Relaxed structures from a DFT study of As on Zr's site in ZrSiO4 (I41/amd)

They can include metastable forms and reference structures, such as a clean host or a free molecule. Learned potentials proposed many of the starting structures, and made any amorphous part.

A periodic cell (AsO64Si16Zr15, charge +1), relaxed in r2SCAN:
96
Lattice="6.6226 -6.6226 5.988 6.6226 6.6226 5.988 -6.6226 -6.6226 5.988" pbc="T T T"
O -1.221 -1.658 2.665
O 1.222 -1.658 2.664
Si 0 -1.662 3.731
Zr 3.321 1.649 3.751
O 3.426 -2.879 4.195
O 3.432 -0.443 4.192
O 0 -2.877 4.81
O 0.001 -0.453 4.82
Zr 0.001 -4.967 5.252
Si 3.511 -1.661 5.266
O -4.541 -4.968 5.663
O -2.098 -4.957 5.669
O 2.097 -4.957 5.67
O 4.541 -4.968 5.664
O 2.096 1.638 5.673
O 4.538 1.647 5.662
O 2.266 -1.66 6.328
O 4.78 -1.655 6.386
Si -3.325 -4.965 6.741
Si 3.324 -4.965 6.742
Zr 0.001 -1.662 6.701
Si 3.325 1.646 6.742
Zr 6.622 4.968 6.737
O 6.623 -6.04 7.138
O 0 -3.719 7.134
As 6.622 -1.676 7.148
O 6.623 2.71 7.142
O -0.001 -6.163 7.171
O 6.624 -3.537 7.188
O 6.622 0.192 7.174
O -3.318 -6.184 7.821
O 3.316 -6.185 7.821
O -3.351 -3.738 7.809
O 3.35 -3.737 7.809
O 3.339 0.42 7.812
O 3.326 2.865 7.823
Zr -3.288 -8.282 8.245
Zr 3.289 -8.282 8.243
Si 0 -4.928 8.224
Si 6.623 -4.866 8.249
Si 6.622 1.521 8.239
Zr 3.282 -1.661 8.263
O -1.212 -8.305 8.628
O 1.213 -8.304 8.629
O -1.207 -1.658 8.632
O 1.209 -1.657 8.633
O 5.457 -1.671 8.67
O 7.79 -1.669 8.671
O -1.235 -4.873 9.273
O 1.234 -4.873 9.274
O 5.403 -4.908 9.312
O 7.843 -4.907 9.312
O 5.404 1.564 9.309
O 7.841 1.564 9.308
Si 0 -8.275 9.734
Zr 3.302 -4.974 9.736
Si 0 -1.652 9.735
Zr 3.305 1.656 9.738
Zr 9.94 1.655 9.74
Si 6.623 -1.667 9.837
O 3.199 -9.501 10.183
O 3.193 -7.066 10.181
O 3.321 -2.871 10.16
O 9.927 -2.872 10.16
O 3.318 -0.446 10.16
O 9.929 -0.446 10.159
O 0 -6.939 10.605
O -0.001 -9.545 10.714
O 0 -2.857 10.824
O 0 -0.438 10.815
O 6.622 -2.892 10.854
O 6.622 -0.439 10.854
Zr -0.001 -11.541 11.177
Zr -0.001 -5.001 11.168
Zr 6.623 -4.982 11.242
Si 3.304 -1.659 11.244
Si 9.942 -1.659 11.243
Si 3.112 -8.283 11.254
O 2.084 -4.975 11.649
O 4.526 -4.984 11.66
O 4.357 -8.282 12.317
O 2.081 -1.659 12.308
O 4.527 -1.66 12.31
O 8.719 -1.661 12.309
O 11.165 -1.658 12.308
O 1.842 -8.279 12.374
Si 3.298 -4.977 12.729
Zr 6.624 -1.662 12.782
O 6.622 -6.223 13.136
O 6.622 -3.782 13.147
O 3.283 -6.202 13.8
O 3.296 -3.758 13.81
Si 6.622 -5.003 14.212
Zr 3.341 -8.284 14.253
O 5.396 -5.023 15.273
O 7.849 -5.022 15.273

A periodic cell (AsO64Si16Zr15, charge -1), relaxed in r2SCAN:
96
Lattice="6.6226 -6.6226 5.988 6.6226 6.6226 5.988 -6.6226 -6.6226 5.988" pbc="T T T"
O -1.223 -1.657 2.676
O 1.223 -1.658 2.676
Si 0 -1.652 3.744
Zr 3.312 1.666 3.742
O 3.321 -2.869 4.168
O 3.308 -0.429 4.164
O 0 -2.874 4.812
O 0 -0.426 4.809
Zr 0 -4.966 5.239
Si 3.315 -1.647 5.243
O -4.524 -4.971 5.66
O -2.087 -4.958 5.668
O 2.087 -4.958 5.668
O 4.523 -4.972 5.66
O 2.089 1.661 5.668
O 4.525 1.666 5.661
O 2.078 -1.651 6.3
O 4.501 -1.633 6.344
Si -3.31 -4.96 6.736
Si 3.31 -4.96 6.737
Zr 0 -1.652 6.74
As 6.623 -1.617 6.71
Si 3.311 1.663 6.738
Zr 6.622 4.971 6.738
O 6.622 -3.784 7.119
O 6.627 0.466 7.13
O 0.001 -6.177 7.163
O 6.623 -6.208 7.181
O 0.001 -3.742 7.162
O 6.622 2.888 7.168
O -3.315 -6.182 7.806
O 3.314 -6.183 7.806
O -3.303 -3.747 7.813
O 3.303 -3.746 7.813
O 3.302 0.451 7.815
O 3.313 2.887 7.806
Zr -3.308 -8.27 8.236
Zr 3.308 -8.271 8.235
Si 0 -4.959 8.236
Si 6.622 -4.961 8.227
Zr 3.338 -1.647 8.23
Si 6.622 1.655 8.228
O -1.221 -8.261 8.641
O 1.221 -8.262 8.642
O -1.221 -1.647 8.658
O 1.221 -1.647 8.657
O 5.355 -1.642 8.743
O 7.892 -1.643 8.745
O -1.223 -4.957 9.301
O 1.224 -4.957 9.302
O 5.403 -4.957 9.307
O 7.841 -4.957 9.307
O 5.403 1.657 9.305
O 7.842 1.658 9.305
Si 0 -8.275 9.722
Zr 3.31 -4.957 9.729
Si 0 -1.647 9.73
Si 6.623 -1.649 9.735
Zr 3.308 1.659 9.733
Zr 9.938 1.659 9.732
O 3.303 -9.491 10.155
O 3.315 -7.052 10.152
O 3.295 -2.878 10.168
O 9.952 -2.878 10.168
O 3.293 -0.422 10.167
O 9.953 -0.422 10.166
O 0 -9.537 10.72
O 0 -7.028 10.751
O 0 -2.872 10.802
O 6.622 -2.87 10.82
O 0.001 -0.43 10.809
O 6.623 -0.428 10.821
Zr -0.001 -11.562 11.242
Si 3.31 -8.27 11.232
Zr 0.001 -4.978 11.235
Zr 6.624 -4.955 11.224
Si 3.306 -1.649 11.226
Si 9.94 -1.649 11.226
O 2.099 -4.955 11.649
O 4.535 -4.963 11.656
O 2.123 -8.257 12.333
O 4.547 -8.273 12.289
O 2.092 -1.651 12.306
O 4.528 -1.649 12.296
O 8.718 -1.649 12.296
O 11.154 -1.65 12.306
Si 3.312 -4.96 12.726
Zr 6.623 -1.646 12.722
O 6.624 -6.178 13.141
O 6.623 -3.742 13.158
O 3.32 -6.172 13.803
O 3.311 -3.736 13.794
Zr 3.287 -8.271 14.217
Si 6.623 -4.967 14.225
O 5.396 -4.98 15.285
O 7.85 -4.979 15.285

A periodic cell (AsO64Si16Zr15, atomic moments summing to 0.9 μB), relaxed in r2SCAN:
96
Lattice="6.6226 -6.6226 5.988 6.6226 6.6226 5.988 -6.6226 -6.6226 5.988" pbc="T T T"
O -1.22 -1.658 2.668
O 1.221 -1.657 2.667
Si 0 -1.659 3.736
Zr 3.32 1.652 3.751
O 3.348 -2.878 4.183
O 3.351 -0.442 4.184
O -0.001 -2.877 4.81
O 0 -0.443 4.813
Zr 0.001 -4.963 5.25
Si 3.376 -1.661 5.258
O -4.53 -4.973 5.667
O -2.092 -4.967 5.673
O 2.092 -4.968 5.674
O 4.53 -4.973 5.668
O 2.091 1.648 5.674
O 4.529 1.655 5.667
O 2.13 -1.659 6.311
O 4.567 -1.663 6.386
Si -3.315 -4.971 6.743
Si 3.315 -4.972 6.743
Zr 0.001 -1.66 6.726
Si 3.315 1.651 6.743
Zr 6.622 4.964 6.733
As 6.623 -1.675 7.042
O 0 -6.178 7.17
O 6.623 -6.126 7.16
O 0.001 -3.739 7.15
O 6.624 -3.66 7.18
O 6.624 0.344 7.175
O 6.624 2.811 7.164
O -3.314 -6.19 7.817
O 3.314 -6.191 7.817
O -3.317 -3.752 7.815
O 3.317 -3.752 7.815
O 3.315 0.432 7.815
O 3.315 2.87 7.818
Zr -3.297 -8.282 8.244
Zr 3.297 -8.282 8.242
Si 0 -4.951 8.233
Si 6.623 -4.923 8.246
Zr 3.29 -1.66 8.231
Si 6.623 1.602 8.243
O -1.215 -8.288 8.649
O 1.215 -8.288 8.649
O 5.444 -1.663 8.647
O 7.801 -1.662 8.647
O -1.214 -1.659 8.656
O 1.214 -1.659 8.657
O -1.228 -4.929 9.29
O 1.228 -4.928 9.291
O 5.402 -4.94 9.314
O 7.843 -4.94 9.314
O 5.404 1.618 9.314
O 7.842 1.619 9.314
Zr 3.303 -4.971 9.736
Si 0 -1.659 9.742
Zr 3.306 1.653 9.738
Zr 9.939 1.653 9.74
Si 0 -8.28 9.753
Si 6.622 -1.66 9.787
O 3.274 -9.5 10.172
O 3.272 -7.065 10.173
O 3.33 -2.873 10.155
O 9.917 -2.873 10.155
O 3.331 -0.445 10.154
O 9.916 -0.445 10.155
O 0.001 -9.553 10.728
O 0 -6.991 10.702
O 0 -2.878 10.814
O 6.622 -2.885 10.825
O 0 -0.436 10.81
O 6.622 -0.436 10.825
Zr 0 -11.539 11.21
Si 3.246 -8.283 11.248
Zr -0.001 -5.024 11.21
Zr 6.623 -4.979 11.236
Si 3.314 -1.659 11.233
Si 9.932 -1.659 11.234
O 2.094 -4.968 11.653
O 4.531 -4.975 11.661
O 4.493 -8.281 12.3
O 2.093 -1.659 12.3
O 4.533 -1.659 12.305
O 8.712 -1.66 12.305
O 11.154 -1.658 12.301
O 2.054 -8.285 12.375
Si 3.307 -4.972 12.73
Zr 6.624 -1.659 12.766
O 6.622 -6.201 13.143
O 6.622 -3.765 13.154
O 3.306 -6.19 13.803
O 3.307 -3.753 13.805
Zr 3.333 -8.283 14.221
Si 6.623 -4.987 14.222
O 5.397 -5.003 15.282
O 7.848 -5.003 15.282

A periodic cell (AsO64Si16Zr15, charge +1), relaxed in r2SCAN:
96
Lattice="6.6226 -6.6226 5.988 6.6226 6.6226 5.988 -6.6226 -6.6226 5.988" pbc="T T T"
O -1.224 -1.646 2.651
O 1.215 -1.648 2.651
Si -0.005 -1.639 3.723
Zr 3.307 1.66 3.734
O 3.395 -2.865 4.171
O 3.377 -0.429 4.179
O -0.004 -2.849 4.813
O -0.002 -0.418 4.791
Zr -0.004 -4.949 5.239
Si 3.441 -1.65 5.245
O -4.538 -4.957 5.649
O 4.53 -4.961 5.646
O 2.091 1.659 5.649
O -2.097 -4.951 5.656
O 2.089 -4.948 5.656
O 4.537 1.654 5.657
O 2.208 -1.652 6.314
O 4.695 -1.658 6.363
Si -3.322 -4.957 6.726
Si 3.315 -4.957 6.725
Zr -0.005 -1.641 6.706
Si 3.312 1.659 6.726
Zr 6.619 4.985 6.729
As 6.618 -1.571 6.952
O -0.003 -6.161 7.135
O 6.621 -6.027 7.136
O 6.614 -3.513 7.112
O 6.618 2.782 7.131
O -0.004 -3.723 7.16
O 6.619 0.314 7.157
O -3.331 -6.175 7.806
O 3.32 -6.174 7.805
O -3.32 -3.736 7.802
O 3.317 -3.736 7.801
O 3.337 0.432 7.793
O 3.306 2.879 7.802
Zr -3.298 -8.271 8.228
Zr 3.29 -8.269 8.232
Si -0.004 -4.957 8.219
Si 6.618 -4.804 8.205
Zr 3.288 -1.649 8.242
Si 6.619 1.6 8.24
O -1.216 -8.218 8.649
O 1.206 -8.221 8.647
O 1.209 -1.65 8.634
O -1.217 -1.649 8.633
O 5.447 -1.61 8.597
O 7.791 -1.616 8.6
O -1.217 -4.983 9.3
O 1.21 -4.981 9.299
O 5.401 -4.862 9.279
O 7.837 -4.854 9.277
O 5.397 1.631 9.297
O 7.841 1.629 9.296
Si -0.004 -8.321 9.737
Zr 3.309 -4.962 9.721
Si -0.004 -1.664 9.722
Zr 3.292 1.662 9.723
Zr 9.944 1.661 9.72
Si 6.618 -1.628 9.753
O 3.318 -2.862 10.143
O 9.924 -2.863 10.145
O 3.328 -0.438 10.144
O 9.907 -0.438 10.144
O 3.22 -9.487 10.158
O 3.234 -7.049 10.168
O -0.006 -9.641 10.619
O -0.006 -2.887 10.795
O 6.616 -2.849 10.798
O -0.003 -0.458 10.812
O 6.62 -0.414 10.802
O -0.001 -7.165 10.908
Zr -0.003 -11.58 11.162
Si 3.174 -8.272 11.231
Zr -0.003 -4.99 11.193
Zr 6.617 -4.948 11.211
Si 3.307 -1.649 11.228
Si 9.931 -1.649 11.228
O 2.079 -4.963 11.645
O 4.523 -4.965 11.637
O 4.407 -8.274 12.299
O 2.08 -1.651 12.291
O 8.711 -1.651 12.299
O 4.526 -1.648 12.3
O 11.156 -1.647 12.292
O 1.922 -8.285 12.352
Si 3.303 -4.963 12.715
Zr 6.617 -1.638 12.746
O 6.62 -6.196 13.097
O 6.618 -3.746 13.149
O 3.276 -6.191 13.78
O 3.312 -3.744 13.793
Zr 3.326 -8.27 14.228
Si 6.618 -4.994 14.191
O 5.388 -5.055 15.246
O 7.849 -5.052 15.245

A periodic cell (AsO64Si16Zr15, charge +1), relaxed in r2SCAN:
96
Lattice="6.6226 -6.6226 5.988 6.6226 6.6226 5.988 -6.6226 -6.6226 5.988" pbc="T T T"
O -1.217 -1.657 2.665
O 1.219 -1.656 2.667
Si 0 -1.657 3.742
Zr 3.312 1.657 3.744
O 3.378 -2.875 4.179
O 3.375 -0.438 4.178
O 0 -2.873 4.82
O 0 -0.439 4.818
Zr 0.001 -4.976 5.235
Si 3.423 -1.656 5.245
O -4.535 -4.962 5.663
O -2.092 -4.963 5.661
O 2.094 -4.962 5.661
O 4.534 -4.963 5.662
O 2.092 1.65 5.659
O 4.537 1.647 5.664
O 2.208 -1.658 6.326
O 4.691 -1.655 6.345
Si -3.314 -4.966 6.735
Si 3.314 -4.966 6.737
Zr 0 -1.653 6.729
As 6.63 -1.642 6.722
Si 3.313 1.652 6.734
Zr 6.625 4.967 6.748
O 0.001 -6.185 7.15
O 6.622 -6.071 7.146
O 6.623 -3.589 7.121
O 6.623 0.283 7.127
O 6.623 2.759 7.146
O 0 -3.739 7.159
O -3.316 -6.186 7.812
O 3.316 -6.187 7.811
O -3.317 -3.745 7.809
O 3.317 -3.744 7.81
O 3.318 0.431 7.808
O 3.317 2.872 7.81
Zr -3.305 -8.281 8.234
Zr 3.306 -8.28 8.236
Si 0 -4.966 8.223
Si 6.622 -4.853 8.225
Si 6.623 1.547 8.231
Zr 3.317 -1.656 8.256
O -1.217 -1.657 8.648
O 1.215 -1.657 8.646
O 5.416 -1.652 8.612
O 7.815 -1.651 8.597
O -1.211 -8.273 8.668
O 1.213 -8.274 8.668
O -1.215 -4.979 9.303
O 1.216 -4.979 9.303
O 5.405 -4.901 9.292
O 7.841 -4.903 9.292
O 5.402 1.592 9.294
O 7.844 1.593 9.295
Si 0.001 -8.286 9.743
Zr 3.313 -4.965 9.731
Si 0 -1.657 9.729
Si 6.619 -1.654 9.712
Zr 3.307 1.651 9.73
Zr 9.938 1.653 9.727
O 3.248 -9.499 10.166
O 3.251 -7.059 10.166
O 3.312 -2.873 10.159
O 9.928 -2.872 10.158
O 3.314 -0.44 10.161
O 9.927 -0.441 10.159
O 0.001 -9.486 10.846
O 0 -2.873 10.812
O 6.626 -2.867 10.789
O 0 -0.444 10.815
O 6.626 -0.444 10.792
O 0.003 -7.099 10.873
Zr 0 -11.589 11.204
Si 3.205 -8.279 11.23
Zr 0.001 -4.968 11.205
Zr 6.621 -4.958 11.225
Si 3.307 -1.657 11.237
Si 9.937 -1.657 11.237
O 4.529 -4.972 11.648
O 2.087 -4.977 11.653
O 1.938 -8.278 12.33
O 4.417 -8.281 12.315
O 2.082 -1.657 12.304
O 4.529 -1.656 12.308
O 8.719 -1.657 12.31
O 11.164 -1.657 12.302
Si 3.31 -4.97 12.725
Zr 6.623 -1.658 12.72
O 6.623 -6.197 13.143
O 6.623 -3.75 13.141
O 3.304 -6.193 13.796
O 3.307 -3.75 13.8
Zr 3.307 -8.278 14.244
Si 6.622 -4.973 14.21
O 5.407 -4.967 15.288
O 7.839 -4.966 15.288

A periodic cell (AsO64Si16Zr15, atomic moments summing to 0.9 μB), relaxed in r2SCAN:
96
Lattice="6.6226 -6.6226 5.988 6.6226 6.6226 5.988 -6.6226 -6.6226 5.988" pbc="T T T"
O -1.219 -1.659 2.658
O 1.222 -1.659 2.656
Si 0.002 -1.662 3.726
Zr 3.328 1.644 3.74
O 3.339 -2.883 4.17
O 3.344 -0.448 4.17
O -0.002 -2.88 4.8
O 0.001 -0.447 4.804
Zr 0.007 -4.966 5.24
Si 3.368 -1.665 5.247
O -4.526 -4.979 5.657
O -2.086 -4.972 5.662
O 2.097 -4.974 5.666
O 4.538 -4.981 5.658
O 2.097 1.643 5.665
O 4.536 1.654 5.655
O 2.12 -1.663 6.299
O 4.554 -1.67 6.37
Si -3.309 -4.976 6.732
Si 3.322 -4.978 6.734
Zr 0.007 -1.663 6.716
Si 3.322 1.647 6.732
Zr 6.628 4.957 6.723
As 6.678 -1.709 7.026
O 6.63 -6.123 7.146
O 0.006 -3.742 7.141
O 0.006 -6.182 7.162
O 6.642 -3.659 7.177
O 6.654 0.35 7.161
O 6.632 2.814 7.157
O -3.307 -6.195 7.806
O 3.317 -6.197 7.81
O -3.314 -3.756 7.805
O 3.326 -3.758 7.803
O 3.32 0.428 7.806
O 3.321 2.867 7.807
Zr -3.296 -8.287 8.232
Zr 3.302 -8.288 8.233
Si 0.007 -4.954 8.226
Si 6.633 -4.929 8.238
Zr 3.305 -1.666 8.211
Si 6.633 1.6 8.232
O -1.215 -8.297 8.643
O 1.22 -8.3 8.639
O -1.203 -1.665 8.647
O 1.223 -1.665 8.643
O 5.447 -1.675 8.642
O 7.808 -1.678 8.641
O -1.224 -4.927 9.279
O 1.237 -4.926 9.281
O 5.409 -4.949 9.305
O 7.851 -4.946 9.306
O 5.411 1.616 9.301
O 7.848 1.623 9.31
Si 0.004 -8.283 9.741
Zr 3.31 -4.973 9.727
Si 0.014 -1.666 9.732
Zr 3.314 1.646 9.727
Zr 9.942 1.651 9.731
Si 6.62 -1.666 9.781
O 3.339 -2.879 10.145
O 9.922 -2.878 10.146
O 3.339 -0.449 10.146
O 9.923 -0.45 10.146
O 3.277 -9.509 10.164
O 3.274 -7.074 10.167
O 0.011 -9.557 10.723
O 0.012 -6.982 10.667
O 0.009 -2.881 10.807
O 6.629 -2.89 10.819
O 0.009 -0.445 10.803
O 6.629 -0.44 10.817
Zr 0.006 -11.556 11.197
Si 3.247 -8.288 11.237
Zr 0.008 -5.026 11.204
Zr 6.629 -4.984 11.23
Si 3.321 -1.665 11.223
Si 9.938 -1.664 11.226
O 2.103 -4.971 11.641
O 4.538 -4.981 11.653
O 4.489 -8.286 12.298
O 2.099 -1.664 12.291
O 4.54 -1.665 12.297
O 8.717 -1.663 12.297
O 11.16 -1.664 12.292
O 2.049 -8.302 12.367
Si 3.313 -4.978 12.721
Zr 6.627 -1.664 12.759
O 6.627 -6.208 13.136
O 6.628 -3.771 13.144
O 3.308 -6.2 13.793
O 3.311 -3.76 13.796
Zr 3.35 -8.288 14.219
Si 6.628 -4.992 14.213
O 5.402 -5.007 15.273
O 7.854 -5.009 15.274

A periodic cell (AsO64Si16Zr15, atomic moments summing to 0.9 μB), relaxed in r2SCAN:
96
Lattice="6.6226 -6.6226 5.988 6.6226 6.6226 5.988 -6.6226 -6.6226 5.988" pbc="T T T"
O -1.22 -1.653 2.672
O 1.22 -1.653 2.672
Si 0 -1.651 3.745
Zr 3.311 1.664 3.742
O 3.342 -2.869 4.171
O 3.335 -0.428 4.17
O 0 -2.871 4.817
O 0 -0.43 4.816
Zr 0 -4.969 5.24
Si 3.357 -1.648 5.241
O -4.529 -4.965 5.661
O -2.09 -4.956 5.665
O 2.09 -4.956 5.665
O 4.529 -4.965 5.662
O 2.092 1.66 5.665
O 4.531 1.662 5.663
O 2.132 -1.651 6.313
O 4.575 -1.638 6.344
Si -3.312 -4.959 6.737
Si 3.312 -4.959 6.737
Zr 0.001 -1.651 6.734
As 6.623 -1.62 6.698
Si 3.312 1.662 6.738
Zr 6.622 4.974 6.743
O 6.623 -3.709 7.119
O 6.624 0.4 7.122
O 0 -6.179 7.158
O 6.623 -6.149 7.167
O 0 -3.737 7.162
O 6.623 2.84 7.16
O -3.316 -6.181 7.808
O 3.315 -6.181 7.809
O -3.308 -3.742 7.812
O 3.309 -3.742 7.812
O 3.306 0.444 7.812
O 3.315 2.883 7.81
Zr -3.306 -8.271 8.237
Zr 3.306 -8.271 8.234
Si 0 -4.96 8.23
Si 6.623 -4.914 8.23
Zr 3.326 -1.648 8.243
Si 6.623 1.614 8.232
O -1.218 -8.266 8.654
O 1.218 -8.266 8.655
O -1.218 -1.648 8.653
O 1.218 -1.648 8.653
O 5.386 -1.643 8.678
O 7.86 -1.644 8.678
O -1.218 -4.967 9.305
O 1.218 -4.966 9.306
O 5.403 -4.934 9.304
O 7.842 -4.934 9.304
O 5.403 1.633 9.302
O 7.843 1.633 9.302
Si 0 -8.278 9.729
Zr 3.311 -4.959 9.73
Si 0 -1.648 9.731
Si 6.623 -1.649 9.724
Zr 3.31 1.659 9.731
Zr 9.937 1.66 9.732
O 3.282 -9.491 10.159
O 3.289 -7.051 10.157
O 3.304 -2.871 10.162
O 9.942 -2.871 10.162
O 3.304 -0.428 10.163
O 9.942 -0.428 10.163
O 0 -9.505 10.79
O 0 -7.062 10.815
O 0 -2.869 10.808
O 6.622 -2.866 10.807
O 0 -0.433 10.812
O 6.623 -0.433 10.809
Zr 0 -11.575 11.227
Si 3.266 -8.271 11.229
Zr 0 -4.965 11.223
Zr 6.624 -4.952 11.225
Si 3.307 -1.649 11.233
Si 9.939 -1.649 11.233
O 2.093 -4.961 11.651
O 4.532 -4.963 11.653
O 2.048 -8.261 12.332
O 4.491 -8.273 12.301
O 2.087 -1.651 12.306
O 11.159 -1.65 12.305
O 4.528 -1.649 12.303
O 8.717 -1.65 12.302
Si 3.311 -4.961 12.726
Zr 6.624 -1.648 12.721
O 6.623 -6.184 13.145
O 6.623 -3.741 13.149
O 3.316 -6.179 13.801
O 3.309 -3.739 13.798
Zr 3.296 -8.272 14.231
Si 6.623 -4.964 14.218
O 5.403 -4.965 15.29
O 7.843 -4.964 15.29

A periodic cell (AsO64Si16Zr15, charge -1), relaxed in r2SCAN:
96
Lattice="6.6226 -6.6226 5.988 6.6226 6.6226 5.988 -6.6226 -6.6226 5.988" pbc="T T T"
O -1.224 -1.66 2.68
O 1.223 -1.659 2.679
Si 0 -1.66 3.746
Zr 3.316 1.653 3.749
O 3.314 -2.879 4.175
O 3.322 -0.44 4.176
O -0.001 -2.883 4.813
O -0.001 -0.437 4.814
Zr 0 -4.97 5.25
Si 3.317 -1.66 5.254
O -4.524 -4.981 5.665
O -2.088 -4.97 5.676
O 2.088 -4.97 5.676
O 4.524 -4.98 5.666
O 2.09 1.65 5.676
O 4.525 1.663 5.665
O 2.069 -1.658 6.303
O 4.485 -1.664 6.37
Si -3.312 -4.972 6.743
Si 3.312 -4.972 6.744
Zr 0 -1.663 6.741
Si 3.313 1.653 6.744
Zr 6.622 4.964 6.738
As 6.626 -1.657 6.877
O 6.624 -3.775 7.148
O 6.625 0.454 7.148
O 0 -6.187 7.178
O 6.622 -6.204 7.18
O 0 -3.75 7.159
O 6.623 2.885 7.179
O -3.314 -6.194 7.814
O 3.314 -6.195 7.814
O -3.306 -3.758 7.82
O 3.306 -3.758 7.82
O 3.307 0.439 7.819
O 3.314 2.875 7.814
Zr -3.303 -8.282 8.244
Zr 3.303 -8.283 8.241
Si 0 -4.96 8.243
Si 6.623 -4.972 8.24
Zr 3.317 -1.659 8.225
Si 6.623 1.653 8.239
O -1.22 -8.286 8.649
O 1.219 -8.285 8.649
O -1.22 -1.658 8.665
O 1.22 -1.658 8.665
O 5.389 -1.656 8.71
O 7.854 -1.656 8.708
O 5.403 -4.97 9.317
O 7.843 -4.971 9.317
O -1.23 -4.935 9.298
O 1.229 -4.934 9.299
O 5.404 1.649 9.317
O 7.842 1.65 9.317
Si 0 -8.281 9.744
Zr 3.306 -4.969 9.737
Si 0 -1.657 9.741
Zr 3.309 1.65 9.738
Zr 9.938 1.651 9.739
Si 6.622 -1.658 9.761
O 3.308 -9.501 10.163
O 3.301 -7.063 10.164
O 3.315 -2.882 10.164
O 9.93 -2.882 10.164
O 3.312 -0.436 10.165
O 9.933 -0.436 10.165
O 0 -9.568 10.7
O 0.001 -6.99 10.693
O 0 -2.879 10.812
O 6.623 -2.883 10.825
O 0 -0.435 10.813
O 6.623 -0.438 10.833
Zr 0 -11.555 11.237
Si 3.305 -8.283 11.243
Zr 0 -5.004 11.237
Zr 6.624 -4.973 11.236
Si 3.311 -1.659 11.231
Si 9.934 -1.659 11.231
O 2.098 -4.96 11.653
O 4.534 -4.973 11.663
O 4.553 -8.28 12.293
O 2.095 -1.661 12.307
O 4.532 -1.66 12.302
O 8.713 -1.66 12.302
O 11.151 -1.661 12.306
O 2.137 -8.286 12.358
Si 3.31 -4.97 12.732
Zr 6.624 -1.66 12.749
O 6.623 -6.193 13.148
O 6.623 -3.757 13.162
O 3.315 -6.184 13.807
O 3.309 -3.748 13.802
Zr 3.306 -8.283 14.214
Si 6.623 -4.981 14.23
O 5.393 -5.001 15.285
O 7.853 -5.001 15.286
